Relaxed structures: Cd2SnO4

In Cd2SnO4, one Sn atom in 4 was replaced by Sc, Zr or Re. All runs used one cell of 28 atoms, in which the atoms and the lattice relaxed.

Sc substituting for Sn in Cd2SnO4 (Pbam), 1 in 4, spin-polarized, relaxed in r2SCAN:
{"group": "C2/m", "cell": {"a": 11.152, "b": 6.394, "c": 9.933, "beta": 90.11}, "sites": [["Cd", "8j", 0.0299, 0.2488, 0.3222], ["Cd", "8j", 0.2199, 0.2475, 0.8277], ["O", "4i", 0.0674, 0.5, 0.8054], ["O", "4i", 0.0686, 0, 0.8019], ["O", "4i", 0.1819, 0.5, 0.3071], ["O", "4i", 0.1833, 0, 0.3058], ["O", "8j", 0.1187, 0.2547, 0.0386], ["O", "8j", 0.1324, 0.2502, 0.5379], ["Sc", "2a", 0, 0, 0], ["Sn", "2b", 0, 0.5, 0], ["Sn", "4i", 0.2498, 0, 0.4999]]}

Sc substituting for Sn in Cd2SnO4 (Pbam), 1 in 4, spin-polarized, relaxed in PBEsol:
{"group": "C2/m", "cell": {"a": 11.113, "b": 6.387, "c": 9.925, "beta": 90.15}, "sites": [["Cd", "8j", 0.0299, 0.2484, 0.3221], ["Cd", "8j", 0.2199, 0.2471, 0.8281], ["O", "4i", 0.0673, 0.5, 0.8045], ["O", "4i", 0.068, 0, 0.8019], ["O", "4i", 0.1819, 0.5, 0.3057], ["O", "4i", 0.1838, 0, 0.3045], ["O", "8j", 0.1194, 0.2533, 0.0375], ["O", "8j", 0.131, 0.2501, 0.5366], ["Sc", "2a", 0, 0, 0], ["Sn", "2b", 0, 0.5, 0], ["Sn", "4i", 0.2499, 0, 0.4998]]}

Sc substituting for Sn in Cd2SnO4 (Pbam), 1 in 4, spin-polarized, relaxed in r2SCAN+D3(BJ):
{"group": "C2/m", "cell": {"a": 11.126, "b": 6.375, "c": 9.879, "beta": 90.08}, "sites": [["Cd", "8j", 0.0302, 0.2488, 0.3221], ["Cd", "8j", 0.2196, 0.2475, 0.8277], ["O", "4i", 0.0675, 0.5, 0.8048], ["O", "4i", 0.0687, 0, 0.8014], ["O", "4i", 0.1818, 0.5, 0.3066], ["O", "4i", 0.1833, 0, 0.3053], ["O", "8j", 0.1187, 0.2547, 0.0389], ["O", "8j", 0.1323, 0.2502, 0.5381], ["Sc", "2a", 0, 0, 0], ["Sn", "2b", 0, 0.5, 0], ["Sn", "4i", 0.2498, 0, 0.4999]]}

Sc substituting for Sn in Cd2SnO4 (Pbam), 1 in 4, spin-polarized, relaxed in HSE06:
{"group": "C2/m", "cell": {"a": 11.123, "b": 6.392, "c": 9.953, "beta": 90.12}, "sites": [["Cd", "8j", 0.0296, 0.2503, 0.3225], ["Cd", "8j", 0.2203, 0.2487, 0.8283], ["O", "4i", 0.0673, 0.5, 0.8059], ["O", "4i", 0.0685, 0, 0.8012], ["O", "4i", 0.1823, 0, 0.3066], ["O", "4i", 0.1836, 0.5, 0.3075], ["O", "8j", 0.1181, 0.2544, 0.0385], ["O", "8j", 0.1327, 0.2512, 0.5371], ["Sc", "2a", 0, 0, 0], ["Sn", "2b", 0, 0.5, 0], ["Sn", "4i", 0.2491, 0, 0.4999]]}

Zr substituting for Sn in Cd2SnO4 (Pbam), 1 in 4, relaxed in r2SCAN:
{"group": "C2/m", "cell": {"a": 11.156, "b": 6.422, "c": 9.984, "beta": 90.39}, "sites": [["Cd", "8j", 0.029, 0.2505, 0.3246], ["Cd", "8j", 0.221, 0.2496, 0.8215], ["O", "4i", 0.0691, 0, 0.8051], ["O", "4i", 0.0693, 0.5, 0.8099], ["O", "4i", 0.1804, 0.5, 0.3093], ["O", "4i", 0.181, 0, 0.3091], ["O", "8j", 0.1176, 0.2523, 0.0424], ["O", "8j", 0.1333, 0.2506, 0.5407], ["Sn", "2b", 0, 0.5, 0], ["Sn", "4i", 0.2496, 0, 0.5003], ["Zr", "2a", 0, 0, 0]]}

Zr substituting for Sn in Cd2SnO4 (Pbam), 1 in 4, relaxed in PBEsol:
{"group": "C2/m", "cell": {"a": 11.113, "b": 6.414, "c": 9.98, "beta": 90.38}, "sites": [["Cd", "8j", 0.0291, 0.2502, 0.3246], ["Cd", "8j", 0.2209, 0.2493, 0.8221], ["O", "4i", 0.0682, 0, 0.8047], ["O", "4i", 0.0693, 0.5, 0.8091], ["O", "4i", 0.1807, 0.5, 0.3078], ["O", "4i", 0.1815, 0, 0.3078], ["O", "8j", 0.1185, 0.2509, 0.0413], ["O", "8j", 0.1318, 0.2506, 0.5392], ["Sn", "2b", 0, 0.5, 0], ["Sn", "4i", 0.2497, 0, 0.5003], ["Zr", "2a", 0, 0, 0]]}

Zr substituting for Sn in Cd2SnO4 (Pbam), 1 in 4, relaxed in r2SCAN+D3(BJ):
{"group": "C2/m", "cell": {"a": 11.132, "b": 6.403, "c": 9.928, "beta": 90.36}, "sites": [["Cd", "8j", 0.0294, 0.2505, 0.3247], ["Cd", "8j", 0.2206, 0.2496, 0.8217], ["O", "4i", 0.0689, 0, 0.8044], ["O", "4i", 0.0691, 0.5, 0.8092], ["O", "4i", 0.1806, 0.5, 0.3086], ["O", "4i", 0.1812, 0, 0.3084], ["O", "8j", 0.1179, 0.2523, 0.0422], ["O", "8j", 0.1331, 0.2507, 0.5407], ["Sn", "2b", 0, 0.5, 0], ["Sn", "4i", 0.2496, 0, 0.5003], ["Zr", "2a", 0, 0, 0]]}

Zr substituting for Sn in Cd2SnO4 (Pbam), 1 in 4, relaxed in HSE06:
{"group": "C2/m", "cell": {"a": 11.115, "b": 6.41, "c": 10.026, "beta": 90.42}, "sites": [["Cd", "8j", 0.0279, 0.2504, 0.3243], ["Cd", "8j", 0.2222, 0.2496, 0.8211], ["O", "4i", 0.0709, 0, 0.8071], ["O", "4i", 0.0709, 0.5, 0.8118], ["O", "4i", 0.1788, 0.5, 0.3112], ["O", "4i", 0.1796, 0, 0.3109], ["O", "8j", 0.1168, 0.2521, 0.0437], ["O", "8j", 0.1339, 0.2505, 0.5416], ["Sn", "2b", 0, 0.5, 0], ["Sn", "4i", 0.2497, 0, 0.5002], ["Zr", "2a", 0, 0, 0]]}

Re substituting for Sn in Cd2SnO4 (Pbam), 1 in 4, spin-polarized, relaxed in r2SCAN:
{"group": "C2/m", "cell": {"a": 11.145, "b": 6.388, "c": 9.943, "beta": 90.22}, "sites": [["Cd", "8j", 0.029, 0.2489, 0.3228], ["Cd", "8j", 0.2213, 0.2503, 0.8233], ["O", "4i", 0.0683, 0, 0.8122], ["O", "4i", 0.0687, 0.5, 0.809], ["O", "4i", 0.1812, 0.5, 0.3075], ["O", "4i", 0.1813, 0, 0.3084], ["O", "8j", 0.1144, 0.2437, 0.0396], ["O", "8j", 0.1328, 0.2499, 0.5409], ["Re", "2a", 0, 0, 0], ["Sn", "2b", 0, 0.5, 0], ["Sn", "4i", 0.2498, 0.5, 0.4998]]}

Re substituting for Sn in Cd2SnO4 (Pbam), 1 in 4, spin-polarized, relaxed in PBEsol:
{"group": "C2/m", "cell": {"a": 11.113, "b": 6.394, "c": 9.985, "beta": 90.13}, "sites": [["Cd", "8j", 0.0288, 0.25, 0.3245], ["Cd", "8j", 0.2225, 0.2516, 0.8223], ["O", "4i", 0.0645, 0, 0.8168], ["O", "4i", 0.0696, 0.5, 0.8089], ["O", "4i", 0.1797, 0, 0.3083], ["O", "4i", 0.1825, 0.5, 0.3053], ["O", "8j", 0.1137, 0.2377, 0.0381], ["O", "8j", 0.1317, 0.2505, 0.5403], ["Re", "2a", 0, 0, 0], ["Sn", "2b", 0, 0.5, 0], ["Sn", "4i", 0.2497, 0, 0.5004]]}

Re substituting for Sn in Cd2SnO4 (Pbam), 1 in 4, spin-polarized, relaxed in r2SCAN+D3(BJ):
{"group": "C2/m", "cell": {"a": 11.12, "b": 6.371, "c": 9.892, "beta": 90.24}, "sites": [["Cd", "8j", 0.0293, 0.249, 0.323], ["Cd", "8j", 0.2211, 0.2504, 0.8234], ["O", "4i", 0.0683, 0, 0.8117], ["O", "4i", 0.0688, 0.5, 0.8083], ["O", "4i", 0.1811, 0, 0.308], ["O", "4i", 0.1813, 0.5, 0.3069], ["O", "8j", 0.1146, 0.2437, 0.0397], ["O", "8j", 0.1328, 0.2499, 0.5411], ["Re", "2a", 0, 0, 0], ["Sn", "2b", 0, 0.5, 0], ["Sn", "4i", 0.2499, 0.5, 0.4997]]}

Re substituting for Sn in Cd2SnO4 (Pbam), 1 in 4, spin-polarized, relaxed in HSE06:
{"group": "C2/m", "cell": {"a": 11.103, "b": 6.374, "c": 9.973, "beta": 90.23}, "sites": [["Cd", "8j", 0.0282, 0.2489, 0.3223], ["Cd", "8j", 0.222, 0.25, 0.8234], ["O", "4i", 0.0697, 0.5, 0.8103], ["O", "4i", 0.0698, 0, 0.8129], ["O", "4i", 0.1801, 0.5, 0.3092], ["O", "4i", 0.1805, 0, 0.3099], ["O", "8j", 0.1142, 0.2445, 0.0403], ["O", "8j", 0.1333, 0.2498, 0.5414], ["Re", "2a", 0, 0, 0], ["Sn", "2b", 0, 0.5, 0], ["Sn", "4i", 0.2498, 0.5, 0.4998]]}
